Relaxed structures: CaCuO2

In CaCuO2, every Cu atom was replaced by Fe or Cd. Each began in the structure of CaCuO2, and the atoms and the lattice relaxed within its symmetry.

CaCuO2 (P4/mmm), relaxed in PBEsol (VASP):
{"group": "P4/mmm", "cell": {"a": 3.825, "c": 3.152}, "sites": [["Ca", "1d", 0.5, 0.5, 0.5], ["Cu", "1a", 0, 0, 0], ["O", "2f", 0, 0.5, 0]]}

CaCuO2 (P4/mmm), relaxed in RPBE (our DFT code):
{"group": "P4/mmm", "cell": {"a": 3.917, "c": 3.261}, "sites": [["Ca", "1d", 0.5, 0.5, 0.5], ["Cu", "1a", 0, 0, 0], ["O", "2f", 0, 0.5, 0]]}

CaCuO2 (P4/mmm), relaxed in WC (SIESTA):
{"group": "P4/mmm", "cell": {"a": 3.841, "c": 3.151}, "sites": [["Ca", "1d", 0.5, 0.5, 0.5], ["Cu", "1a", 0, 0, 0], ["O", "2f", 0, 0.5, 0]]}

CaFeO2 (P4/mmm), spin-polarized, unstable to distortion according to a learned potential, relaxed in PBEsol (VASP):
{"group": "P4/mmm", "cell": {"a": 3.78, "c": 3.169}, "sites": [["Ca", "1d", 0.5, 0.5, 0.5], ["Fe", "1a", 0, 0, 0], ["O", "2f", 0, 0.5, 0]]}

CaFeO2 (P4/mmm), spin-polarized, unstable to distortion according to a learned potential, relaxed in RPBE (our DFT code):
{"group": "P4/mmm", "cell": {"a": 3.899, "c": 3.271}, "sites": [["Ca", "1d", 0.5, 0.5, 0.5], ["Fe", "1a", 0, 0, 0], ["O", "2f", 0, 0.5, 0]]}

CaFeO2 (P4/mmm), spin-polarized, unstable to distortion according to a learned potential, relaxed in WC (SIESTA):
{"group": "P4/mmm", "cell": {"a": 3.823, "c": 3.149}, "sites": [["Ca", "1d", 0.5, 0.5, 0.5], ["Fe", "1a", 0, 0, 0], ["O", "2f", 0, 0.5, 0]]}

CaCdO2 (P4/mmm), unstable to distortion according to a learned potential, relaxed in PBEsol (VASP):
{"group": "P4/mmm", "cell": {"a": 4.261, "c": 3.15}, "sites": [["Ca", "1d", 0.5, 0.5, 0.5], ["Cd", "1a", 0, 0, 0], ["O", "2f", 0, 0.5, 0]]}

CaCdO2 (P4/mmm), unstable to distortion according to a learned potential, relaxed in RPBE (our DFT code):
{"group": "P4/mmm", "cell": {"a": 4.35, "c": 3.283}, "sites": [["Ca", "1d", 0.5, 0.5, 0.5], ["Cd", "1a", 0, 0, 0], ["O", "2f", 0, 0.5, 0]]}

CaCdO2 (P4/mmm), unstable to distortion according to a learned potential, relaxed in r2SCAN (our DFT code):
{"group": "P4/mmm", "cell": {"a": 4.262, "c": 3.159}, "sites": [["Ca", "1d", 0.5, 0.5, 0.5], ["Cd", "1a", 0, 0, 0], ["O", "2f", 0, 0.5, 0]]}

CaCdO2 (P4/mmm), unstable to distortion according to a learned potential, relaxed in WC (SIESTA):
{"group": "P4/mmm", "cell": {"a": 4.262, "c": 3.149}, "sites": [["Ca", "1d", 0.5, 0.5, 0.5], ["Cd", "1a", 0, 0, 0], ["O", "2f", 0, 0.5, 0]]}

CaFeO2 (P4/mmm), held on the lattice of CaCuO2, spin-polarized, relaxed in PBEsol (VASP):
{"group": "P4/mmm", "cell": {"a": 3.825, "c": 3.152}, "sites": [["Ca", "1d", 0.5, 0.5, 0.5], ["Fe", "1a", 0, 0, 0], ["O", "2f", 0, 0.5, 0]]}

CaFeO2 (P4/mmm), held on the lattice of CaCuO2, spin-polarized, relaxed in RPBE (our DFT code):
{"group": "P4/mmm", "cell": {"a": 3.917, "c": 3.261}, "sites": [["Ca", "1d", 0.5, 0.5, 0.5], ["Fe", "1a", 0, 0, 0], ["O", "2f", 0, 0.5, 0]]}

CaFeO2 (P4/mmm), held on the lattice of CaCuO2, spin-polarized, relaxed in WC (SIESTA):
{"group": "P4/mmm", "cell": {"a": 3.841, "c": 3.151}, "sites": [["Ca", "1d", 0.5, 0.5, 0.5], ["Fe", "1a", 0, 0, 0], ["O", "2f", 0, 0.5, 0]]}
